Relaxed structures: SbTe

The crystal structure of SbTe was changed from P-3m1 to rocksalt, R-3m or wurtzite. The composition was held, and the atoms and the lattice relaxed within each structure's symmetry.

SbTe (Fm-3m), started as rocksalt, unstable to distortion according to a learned potential, relaxed in PBE+D3(BJ) (VASP):
{"group": "Fm-3m", "cell": {"a": 6.237}, "sites": [["Sb", "4a", 0, 0, 0], ["Te", "4b", 0, 0, 0.5]]}

SbTe (P63/mmc), unstable to distortion according to a learned potential, relaxed in PBE+D3(BJ) (VASP):
{"group": "P6_3/mmc", "cell": {"a": 5.263, "c": 6.253}, "sites": [["Sb", "2d", "1/3", "2/3", 0.75], ["Te", "2c", "1/3", "2/3", 0.25]]}
